Relaxed structures: Se

One point defect at a time was put into pure Se: Se vacancy (site 1 of 4); Se vacancy (site 2 of 4); Se interstitial. The perfect cell has 32 atoms. Its lattice was held, and the atoms relaxed.

Se (P212121), relaxed in r2SCAN+D3(BJ):
{"group": "P2_12_12_1", "cell": {"a": 6.384, "b": 7.374, "c": 10.885}, "sites": [["Se", "4a", 0.1037, 0.9358, 0.9449], ["Se", "4a", 0.1348, 0.4324, 0.8841], ["Se", "4a", 0.2349, 0.8478, 0.3185], ["Se", "4a", 0.2473, 0.4847, 0.0851]]}

Se (P212121), relaxed in rVV10:
{"group": "P2_12_12_1", "cell": {"a": 6.28, "b": 7.329, "c": 10.868}, "sites": [["Se", "4a", 0.1175, 0.0757, 0.0557], ["Se", "4a", 0.1356, 0.5667, 0.1243], ["Se", "4a", 0.2207, 0.1452, 0.6895], ["Se", "4a", 0.2456, 0.5141, 0.9162]]}

A neutral Se vacancy (site 1 of 4) in Se (P212121), 32-atom cell, relaxed in r2SCAN+D3(BJ):
31
Lattice="-6.384 7.3737 0 -6.384 -7.3737 0 6.384 0 10.8852" pbc="T T T"
Se -5.875 0.417 0.703
Se -11.889 -0.137 0.808
Se -8.095 -0.329 0.927
Se -1.466 -0.396 0.954
Se -5.466 -3.278 1.27
Se -4.816 5.12 1.484
Se -4.718 -1.187 1.977
Se -1.65 2.431 3.414
Se -8.14 2.551 3.468
Se -0.777 0.409 4.208
Se -7.306 0.469 4.162
Se -4.879 3.662 4.497
Se -4.837 -3.799 4.592
Se -0.762 4.076 4.824
Se -0.784 -3.274 4.91
Se -3.801 -0.511 6.032
Se 2.5 -0.424 6.123
Se -7.97 0.113 6.369
Se -1.532 0.09 6.39
Se -4.074 3.189 6.634
Se -4.164 -4.11 6.797
Se -4.859 1.112 7.356
Se 1.489 1.156 7.523
Se -1.436 -2.742 8.907
Se -1.463 4.678 8.875
Se -2.331 -0.697 9.586
Se 4.16 -0.616 9.635
Se 1.652 -3.765 9.995
Se -2.437 3.09 10.292
Se -2.467 -4.247 10.433
Se 1.693 3.763 10.413

A neutral Se vacancy (site 1 of 4) in Se (P212121), 32-atom cell, relaxed in rVV10:
31
Lattice="-6.2803 7.3294 0 -6.2803 -7.3294 0 6.2803 0 10.8684" pbc="T T T"
Se -5.659 0.523 0.721
Se -11.545 -0.007 0.825
Se -7.889 -0.373 0.904
Se -1.395 -0.352 0.927
Se -5.281 -3.249 1.427
Se -4.543 5.174 1.552
Se -4.46 -1.104 2.057
Se -8.212 2.519 3.324
Se -1.743 2.588 3.34
Se -7.184 0.485 4.065
Se -0.884 0.46 4.08
Se -4.927 3.715 4.42
Se -4.783 -3.759 4.702
Se -1.001 -3.117 4.736
Se -0.871 4.169 4.91
Se 2.386 -0.551 6.047
Se -3.933 -0.516 6.101
Se -7.836 0.111 6.344
Se -1.576 0.096 6.336
Se -4.19 3.343 6.668
Se -4.13 -4.185 6.955
Se -4.93 1.192 7.467
Se 1.343 0.968 7.585
Se -1.211 -2.884 8.832
Se -1.326 4.56 8.783
Se -2.182 -0.815 9.468
Se 4.137 -0.631 9.526
Se 1.745 -3.938 10.119
Se -2.403 -4.427 10.347
Se -2.148 2.966 10.366
Se 1.696 3.812 10.361

A neutral Se vacancy (site 2 of 4) in Se (P212121), 32-atom cell, relaxed in r2SCAN+D3(BJ):
31
Lattice="-6.384 7.3737 0 -6.384 -7.3737 0 6.384 0 10.8852" pbc="T T T"
Se -5.874 -6.846 0.677
Se -5.507 -0.024 0.784
Se -7.851 -0.28 0.928
Se -1.712 -0.213 0.903
Se -5.469 4.207 1.25
Se -4.818 -2.142 1.455
Se -4.722 6.3 1.957
Se -8.041 2.557 3.395
Se -1.766 2.659 3.438
Se -0.918 0.587 4.139
Se -7.165 0.534 4.181
Se -4.902 -3.575 4.47
Se -4.846 3.703 4.575
Se -0.773 -3.178 4.814
Se -0.81 4.219 4.878
Se 2.578 -0.375 6.007
Se -3.879 -0.299 6.097
Se -1.58 0.239 6.348
Se -7.918 0.214 6.363
Se -4.091 -4.042 6.606
Se -4.168 3.387 6.777
Se 1.526 1.249 7.333
Se -4.893 1.276 7.499
Se -1.467 -2.582 8.851
Se -1.437 4.751 8.88
Se 4.053 -0.579 9.562
Se -2.223 -0.499 9.609
Se 1.649 3.724 9.975
Se -2.438 -4.165 10.274
Se 1.691 -3.496 10.381
Se -2.469 3.242 10.402

A neutral Se vacancy (site 2 of 4) in Se (P212121), 32-atom cell, relaxed in rVV10:
31
Lattice="-6.2803 7.3294 0 -6.2803 -7.3294 0 6.2803 0 10.8684" pbc="T T T"
Se -5.67 -6.681 0.694
Se -5.263 0.107 0.802
Se -1.616 -0.256 0.88
Se -7.674 -0.232 0.902
Se -5.285 4.208 1.403
Se -4.546 -2.044 1.526
Se -4.463 6.352 2.026
Se -1.937 2.642 3.301
Se -8.029 2.715 3.317
Se -0.914 0.605 4.041
Se -7.169 0.588 4.056
Se -4.927 -3.497 4.399
Se -4.783 3.688 4.673
Se -1.001 4.335 4.712
Se -0.869 -3.031 4.881
Se -3.902 -0.434 6.029
Se 2.344 -0.396 6.076
Se -7.861 0.22 6.313
Se -1.564 0.232 6.321
Se -4.195 -3.87 6.648
Se -4.131 3.264 6.926
Se 1.342 1.308 7.443
Se -4.944 1.092 7.563
Se -1.33 -2.655 8.762
Se -1.213 4.566 8.805
Se 4.09 -0.698 9.442
Se -2.143 -0.512 9.502
Se 1.741 3.504 10.1
Se -2.152 -4.246 10.346
Se 1.696 -3.402 10.334
Se -2.403 3.019 10.318

A neutral Se interstitial in Se (P212121), 32-atom cell, relaxed in r2SCAN+D3(BJ):
33
Lattice="-6.384 7.3737 0 -6.384 -7.3737 0 6.384 0 10.8852" pbc="T T T"
Se -9.783 2.337 0.131
Se -7.741 3.61 0.084
Se -5.847 -6.982 0.376
Se -5.603 0.752 0.741
Se -1.762 -0.216 0.815
Se -7.832 0.073 0.97
Se -5.896 -2.821 1.367
Se -4.749 4.287 1.356
Se -4.6 6.587 1.922
Se -4.681 -0.996 2.096
Se -1.848 2.708 3.415
Se -8.153 2.705 3.531
Se -0.954 0.661 4.086
Se -7.286 0.65 4.256
Se -4.888 -3.684 4.449
Se -4.923 3.815 4.645
Se -7.162 -3.086 4.788
Se -0.827 -3.054 4.947
Se -3.889 -0.29 6.012
Se 2.513 -0.341 6.155
Se -1.611 0.305 6.295
Se -7.986 0.286 6.457
Se -4.159 -4.012 6.645
Se -4.159 3.365 6.802
Se 1.431 1.311 7.43
Se -4.914 1.251 7.454
Se -1.124 -2.149 8.736
Se -1.328 4.714 8.974
Se 3.919 -0.573 9.549
Se -2.205 -0.313 9.637
Se -2.027 -4.048 9.882
Se 2.108 3.908 9.983
Se 1.425 -3.49 10.203

A neutral Se interstitial in Se (P212121), 32-atom cell, relaxed in rVV10:
33
Lattice="-6.2803 7.3294 0 -6.2803 -7.3294 0 6.2803 0 10.8684" pbc="T T T"
Se -9.528 2.338 0.139
Se -11.868 0.272 0.328
Se -5.386 0.803 0.728
Se -1.71 -0.296 0.828
Se -7.677 0.071 0.954
Se -5.793 -2.799 1.413
Se -4.515 4.127 1.554
Se -10.663 -0.806 2.043
Se -4.522 -0.955 2.215
Se -1.94 2.569 3.264
Se -8.105 2.806 3.458
Se -0.822 0.61 4.045
Se -7.289 0.617 4.134
Se -4.886 -3.602 4.418
Se -7.257 -3.011 4.632
Se -4.88 3.867 4.769
Se -0.973 -3.04 5.111
Se -3.827 -0.417 5.951
Se 2.249 -0.28 6.228
Se -1.523 0.35 6.328
Se -7.939 0.306 6.412
Se -4.274 -3.743 6.725
Se -4.074 3.243 6.937
Se -4.937 1.075 7.481
Se 1.245 1.446 7.564
Se -1.052 -2.156 8.594
Se -1.354 4.773 8.674
Se 3.811 -0.419 9.491
Se -2.211 -0.313 9.546
Se -1.75 -4.106 9.913
Se 1.455 -3.387 10.149
Se 2.202 3.661 10.101
Se -1.134 3.624 10.676
